Trigonal Rb2KHg3Bi2 from first principles

This crystal was built from Rb2KAu3Bi2 (R-3m) by replacing Au by Hg.

The geometry is from r2SCAN (VASP, 500 eV cutoff) under symmetry constraints. Single-point runs followed with the hybrid HSE06 (VASP). Values from PBEsol (VASP) and the machine-learned potential MACE-MPA-0 follow a separate relaxation.

Computing times, on virtual CPUs of a shared Intel Xeon server
Method | k-points | One run
r2SCAN (VASP) | 7×7×7 | not given
r2SCAN (GPAW) | 7×7×7 | 9.8 min on 8 CPUs
PBEsol (VASP) | 7×7×7 | not given
SCAN (GPAW) | 7×7×7 | 11 min on 8 CPUs
HSE06 (VASP) | 6×6×6 | not given
MACE-MPA-0 | n/a | under 1 s on 1 CPU
One run is the wall time to compute the 8-atom cell from scratch, at fixed geometry with those k-points, plus any analysis of its bands, orbitals and charges, which differs between methods. HSE06 (VASP) takes its exact exchange from every second k-point along each axis.

A machine-learned potential finds that this structure, once disturbed, distorts and gains at least 88 meV per atom. HSE06 tends to make a metal's bands too wide and its moments too large, so a GGA is often nearer to measurement. The density of states is a broadened average over interpolated bands, and can be 20% or more from the value at the Fermi level itself.

The crystal is trigonal (R-3m). Its primitive cell in JSON:
{"lattice_angstrom": [[0.0, -3.178, 5.5045], [0.0, -3.178, -5.5045], [8.3619, 3.178, -1.8348]], "species": ["K", "Rb", "Rb", "Hg", "Hg", "Hg", "Bi", "Bi"], "fractional": [[0.0, 0.0, 0.0], [0.8393, 0.4196, 0.2589], [0.1607, 0.5804, 0.7411], [0.5, 0.5, 0.5], [0.0, 0.0, 0.5], [0.5, 0.0, 0.5], [0.5497, 0.2749, 0.8246], [0.4503, 0.7251, 0.1754]]}

At 0 K, MACE-MPA-0 finds it unstable, with imaginary vibration at the zone centre (down to 30i cm⁻¹).

Method | Formation energy (eV/atom) | Volume per atom (Å³) | Density of states at E_F (states/eV per atom)
r2SCAN | −0.193 | 36.57 | 0.70
HSE06 | n/a | n/a | 0.59
PBEsol | −0.149 | 34.58 | 0.76
MACE-MPA-0 | −0.157 | 39.90 | n/a

It has no band gap in r2SCAN. It has none in HSE06 either.